Zn3Sn3Sb4P2 (Cm)

Zn3Sn3Sb4P2 was modelled from ZnSnAs2 (R3m) by replacing As by P, then replacing 66.7% of the P by Sb in an ordered pattern.

The geometry is from r2SCAN (our DFT code, 500 eV cutoff) under symmetry constraints. Values from PBEsol (our DFT code) and the machine-learned potential MACE-MPA-0 follow a separate relaxation.

Computing times, on virtual CPUs of a shared Intel Xeon server
Method | k-points | One run
r2SCAN (our DFT code) | 5×6×6 | 3.1 min on 6 CPUs
r2SCAN (VASP) | 5×6×6 | not given
PBEsol (our DFT code) | 5×6×6 | 5.1 min on 2 CPUs
r2SCAN+SOC (our DFT code) | 5×6×6 | 9.7 min on 6 CPUs
TASK (VASP) | 5×6×6 | not given
HSE06 (our DFT code) | 5×6×6 | 5 min on 12 CPUs
MACE-MPA-0 | n/a | under 1 s on 1 CPU
One run is the wall time to compute the 12-atom cell from scratch, at fixed geometry with those k-points, plus any analysis of its bands, orbitals and charges, which differs between methods.

The formation energy's elemental references include orthorhombic P. The density of states is a broadened average over interpolated bands, and can be 20% or more from the value at the Fermi level itself.

The crystal is monoclinic (Cm). Its primitive cell in POSCAR format:
Zn3Sn3Sb4P2
1.0
2.1557 1.2446 7.05
-6.4534 -3.7259 -0.0059
0.0053 -7.461 -0.0029
Zn Sb P Sn
3 4 2 3
Direct
0.0251 0.9817 0
0.9878 0.3561 0.3057
0.9878 0.6618 0.6943
0.9434 0.981 0.3308
0.9434 0.3118 0.6692
0.3748 0.4585 0.3312
0.3748 0.7897 0.6688
0.9214 0.6408 0
0.3951 0.1334 0
0.5511 0.8702 0.3118
0.5511 0.182 0.6882
0.5632 0.506 0

Method | Formation energy (eV/atom) | Volume per atom (Å³) | Bulk modulus (GPa) | Density of states within 0.4 eV of E_F (states/eV per atom)
r2SCAN | −0.096 | 28.29 | n/a | 0.10
PBEsol | −0.022 | 27.69 | n/a | 0.14
MACE-MPA-0 | −0.055 | 28.73 | 46 | n/a

It has no band gap in r2SCAN.

At 0 K, MACE-MPA-0 finds no imaginary vibration at the zone centre. Its r2SCAN energy of mixing from ZnSnP2 and ZnSnSb2 in the R3m structure is +27 meV/atom.